Ga8P5As2Sb (R3m)

Ga8P5As2Sb was derived from In8P5As2Sb (R3m; itself made from InP by substitution) by replacing In by Ga.

How was it computed?
Quantum ESPRESSO relaxed the cell in PBEsol, with GBRV 1.5 ultrasoft PBEsol pseudopotentials, cutoffs of 50 Ry for the orbitals and 400 Ry for the density, and Gaussian smearing of 0.02 eV. A copy was also relaxed with the machine-learned potential PET-OMat-S.

Computing times, on virtual CPUs of a shared server
Method | k-points | One run
PBEsol (Quantum ESPRESSO) | 7×7×7 | 8.3 min on 16 CPUs
r2SCAN (VASP) | 7×7×7 | not given
PET-OMat-S | n/a | under 1 s on 1 CPU
One run is the wall time to compute the 16-atom cell from scratch, at fixed geometry with those k-points, plus any analysis of its bands, orbitals and charges, which differs between methods.

The formation energy's elemental references include orthorhombic P.

Where are the atoms?
data_Ga8P5As2Sb
_symmetry_space_group_name_H-M 'R3m'
_symmetry_Int_Tables_number 160
_cell_length_a 3.942
_cell_length_b 3.942
_cell_length_c 77.39
_cell_angle_alpha 90
_cell_angle_beta 90
_cell_angle_gamma 120
loop_
_atom_site_label
_atom_site_fract_x
_atom_site_fract_y
_atom_site_fract_z
P1 0 0 0.031
P2 0 0 0.7802
P3 0 0 0.1537
P4 0 0 0.9083
P5 0 0 0.6576
As1 0 0 0.4055
As2 0 0 0.2829
Ga1 0 0 0.0005
Ga2 0 0 0.3739
Ga3 0 0 0.7498
Ga4 0 0 0.1231
Ga5 0 0 0.4965
Ga6 0 0 0.8781
Ga7 0 0 0.2513
Ga8 0 0 0.6272
Sb1 0 0 0.5305

What is known of its stability?
At 0 K, PET-OMat-S finds no imaginary vibration in a supercell of 64 atoms.

What does the calculation predict?
Property | Method and value
Formation energy (eV/atom) | PBEsol gives −0.310, PET-OMat-S gives −0.329
Volume per atom (Å³) | PBEsol gives 21.70, PET-OMat-S gives 22.63
Bulk modulus (GPa) | PET-OMat-S gives 64

It has no band gap in PBEsol.